Relaxed structures: NbWB2

In NbWB2, every W atom was replaced by V or Hf. Each began in the structure of NbWB2, and the atoms and the lattice relaxed within its symmetry.

NbWB2 (Amm2), relaxed in vdW-DF3-opt1 (Quantum ESPRESSO):
{"group": "Amm2", "cell": {"a": 3.113, "b": 3.225, "c": 8.576}, "sites": [["B", "2a", 0, 0, 0.2923], ["B", "2b", 0.5, 0, 0.4112], ["Nb", "2a", 0, 0, 0.9997], ["W", "2b", 0.5, 0, 0.7092]]}

NbWB2 (Amm2), relaxed in HSE06 (our DFT code):
{"group": "Amm2", "cell": {"a": 3.123, "b": 3.214, "c": 8.541}, "sites": [["B", "2a", 0, 0, 0.2919], ["B", "2b", 0.5, 0, 0.4117], ["Nb", "2a", 0, 0, 0.9993], ["W", "2b", 0.5, 0, 0.7096]]}

NbVB2 (Amm2), relaxed in vdW-DF3-opt1 (Quantum ESPRESSO):
{"group": "Amm2", "cell": {"a": 3.056, "b": 3.168, "c": 8.398}, "sites": [["B", "2a", 0, 0, 0.2904], ["B", "2b", 0.5, 0, 0.4074], ["Nb", "2a", 0, 0, 0.0037], ["V", "2b", 0.5, 0, 0.711]]}

NbVB2 (Amm2), relaxed in LDA (Quantum ESPRESSO):
{"group": "Amm2", "cell": {"a": 3.033, "b": 3.137, "c": 8.332}, "sites": [["B", "2a", 0, 0, 0.2905], ["B", "2b", 0.5, 0, 0.4071], ["Nb", "2a", 0, 0, 0.0036], ["V", "2b", 0.5, 0, 0.7112]]}

NbVB2 (Amm2), relaxed in HSE06 (our DFT code):
{"group": "Amm2", "cell": {"a": 3.057, "b": 3.158, "c": 8.374}, "sites": [["B", "2a", 0, 0, 0.2895], ["B", "2b", 0.5, 0, 0.4077], ["Nb", "2a", 0, 0, 0.0037], ["V", "2b", 0.5, 0, 0.7115]]}

NbHfB2 (Amm2), relaxed in vdW-DF3-opt1 (Quantum ESPRESSO):
{"group": "Amm2", "cell": {"a": 3.161, "b": 3.375, "c": 8.971}, "sites": [["B", "2a", 0, 0, 0.3014], ["B", "2b", 0.5, 0, 0.412], ["Hf", "2b", 0.5, 0, 0.7051], ["Nb", "2a", 0, 0, 0.9941]]}

NbHfB2 (Amm2), relaxed in LDA (Quantum ESPRESSO):
{"group": "Amm2", "cell": {"a": 3.139, "b": 3.347, "c": 8.902}, "sites": [["B", "2a", 0, 0, 0.3016], ["B", "2b", 0.5, 0, 0.4118], ["Hf", "2b", 0.5, 0, 0.7052], ["Nb", "2a", 0, 0, 0.9939]]}

NbHfB2 (Amm2), relaxed in HSE06 (our DFT code):
{"group": "Amm2", "cell": {"a": 3.163, "b": 3.379, "c": 9.021}, "sites": [["B", "2a", 0, 0, 0.3024], ["B", "2b", 0.5, 0, 0.412], ["Hf", "2b", 0.5, 0, 0.7049], ["Nb", "2a", 0, 0, 0.9932]]}

NbHfB2 (Amm2), held on the lattice of NbWB2, relaxed in r2SCAN (our DFT code):
{"group": "Amm2", "cell": {"a": 3.124, "b": 3.229, "c": 8.587}, "sites": [["B", "2a", 0, 0, 0.2978], ["B", "2b", 0.5, 0, 0.414], ["Hf", "2b", 0.5, 0, 0.7049], ["Nb", "2a", 0, 0, 0.9958]]}

NbHfB2 (Amm2), held on the lattice of NbWB2, relaxed in PBEsol (our DFT code):
{"group": "Amm2", "cell": {"a": 3.11, "b": 3.214, "c": 8.555}, "sites": [["B", "2a", 0, 0, 0.2977], ["B", "2b", 0.5, 0, 0.4141], ["Hf", "2b", 0.5, 0, 0.7049], ["Nb", "2a", 0, 0, 0.9958]]}

NbHfB2 (Amm2), held on the lattice of NbWB2, relaxed in vdW-DF3-opt1 (Quantum ESPRESSO):
{"group": "Amm2", "cell": {"a": 3.113, "b": 3.225, "c": 8.576}, "sites": [["B", "2a", 0, 0, 0.298], ["B", "2b", 0.5, 0, 0.4139], ["Hf", "2b", 0.5, 0, 0.7046], ["Nb", "2a", 0, 0, 0.9959]]}

NbHfB2 (Amm2), held on the lattice of NbWB2, relaxed in LDA (Quantum ESPRESSO):
{"group": "Amm2", "cell": {"a": 3.091, "b": 3.196, "c": 8.512}, "sites": [["B", "2a", 0, 0, 0.2984], ["B", "2b", 0.5, 0, 0.4135], ["Hf", "2b", 0.5, 0, 0.7046], ["Nb", "2a", 0, 0, 0.9959]]}

NbHfB2 (Amm2), held on the lattice of NbWB2, relaxed in HSE06 (our DFT code):
{"group": "Amm2", "cell": {"a": 3.123, "b": 3.214, "c": 8.541}, "sites": [["B", "2a", 0, 0, 0.2979], ["B", "2b", 0.5, 0, 0.4145], ["Hf", "2b", 0.5, 0, 0.7046], ["Nb", "2a", 0, 0, 0.9955]]}
